Crystal record: CoNiAu2Sn4 (C2/m)

The starting structure is that of NiAuSn2 (P-3m1), with 1/2 of the Ni replaced by Co in one ordered arrangement.

VASP relaxed the cell in r2SCAN, with PBE PAW potentials (Co, Ni, Sn_d, Au), a 450 eV cutoff, Gaussian smearing of 0.1 eV. A copy was also relaxed with PBEsol (VASP) and the machine-learned potential SevenNet-l3i5.

Computing times, on virtual CPUs of a shared Intel Xeon server
Method | k-points | One run
r2SCAN (VASP) | 10×10×10 | 6.7 min on 16 CPUs
PBEsol (VASP) | 10×10×10 | 3.1 min on 8 CPUs
SCAN (VASP) | 10×10×10 | 9.1 min on 8 CPUs
SevenNet-l3i5 | n/a | under 1 s on 1 CPU
One run is the wall time to compute the 8-atom cell from scratch, at fixed geometry with those k-points, plus any analysis of its bands, orbitals and charges, which differs between methods.

The properties listed below are for a state with no moment on Co or Ni. The density of states is a broadened average over interpolated bands, and can be 20% or more from the value at the Fermi level itself.

Property | Method and value
Formation energy (eV/atom) | r2SCAN gives −0.129, PBEsol gives −0.237, SevenNet-l3i5 gives −0.186
Volume per atom (Å³) | r2SCAN gives 19.43, PBEsol gives 19.07, SevenNet-l3i5 gives 20.15
Bulk modulus (GPa) | SevenNet-l3i5 gives 94
Density of states at E_F (states/eV per atom) | r2SCAN gives 0.48, PBEsol gives 0.51
Shear modulus (GPa) | SevenNet-l3i5 gives 24
Debye temperature from elasticity (K) | SevenNet-l3i5 gives 191
Highest phonon at Γ (cm⁻¹) | SevenNet-l3i5 gives 199

It has no band gap in r2SCAN. Local-orbital WC in the program SIESTA disagrees on the shear modulus, giving 43 GPa.

At 0 K, local-orbital WC in the program SIESTA finds no imaginary vibration at the zone centre.

data_CoNiAu2Sn4
_symmetry_space_group_name_H-M 'C2/m'
_symmetry_Int_Tables_number 12
_cell_length_a 12.747
_cell_length_b 4.121
_cell_length_c 7.143
_cell_angle_alpha 90
_cell_angle_beta 124.04
_cell_angle_gamma 90
loop_
_atom_site_label
_atom_site_fract_x
_atom_site_fract_y
_atom_site_fract_z
Co1 0 0.5 0.5
Ni1 0 0 0
Sn1 0.1038 0 0.4412
Sn2 0.3964 0 0.0676
Au1 0.2479 0 0.2486